Relaxed structures: TiPtSe4

In TiPtSe4, one Ti atom in 4 was replaced by Sc, Sb or Ta. All runs used one cell of 24 atoms, in which the atoms and the lattice relaxed.

Sc substituting for Ti in TiPtSe4 (P-3m1), 1 in 4, relaxed in PBE+D3(BJ) (VASP):
{"group": "P-3m1", "cell": {"a": 7.352, "c": 10.716}, "sites": [["Pt", "1a", 0, 0, 0], ["Pt", "3e", 0, 0.5, 0], ["Sc", "1b", 0, 0, 0.5], ["Se", "2d", "1/3", "2/3", 0.3619], ["Se", "2d", "1/3", "2/3", 0.8757], ["Se", "6i", 0.1668, 0.3336, 0.1241], ["Se", "6i", 0.1729, 0.3459, 0.6393], ["Ti", "3f", 0, 0.5, 0.5]]}

Sb substituting for Ti in TiPtSe4 (P-3m1), 1 in 4, relaxed in PBE+D3(BJ) (VASP):
{"group": "P-3m1", "cell": {"a": 7.449, "c": 10.589}, "sites": [["Pt", "1a", 0, 0, 0], ["Pt", "3e", 0, 0.5, 0], ["Sb", "1b", 0, 0, 0.5], ["Se", "2d", "1/3", "2/3", 0.3608], ["Se", "2d", "1/3", "2/3", 0.8771], ["Se", "6i", 0.1668, 0.3335, 0.123], ["Se", "6i", 0.1781, 0.3561, 0.6407], ["Ti", "3f", 0, 0.5, 0.5]]}

Ta substituting for Ti in TiPtSe4 (P-3m1), 1 in 4, relaxed in PBE+D3(BJ) (VASP):
{"group": "P-3m1", "cell": {"a": 7.255, "c": 10.999}, "sites": [["Pt", "1a", 0, 0, 0], ["Pt", "3e", 0, 0.5, 0], ["Se", "2d", "1/3", "2/3", 0.3638], ["Se", "2d", "1/3", "2/3", 0.8769], ["Se", "6i", 0.1667, 0.3333, 0.1236], ["Se", "6i", 0.1675, 0.335, 0.6393], ["Ta", "1b", 0, 0, 0.5], ["Ti", "3f", 0, 0.5, 0.5]]}
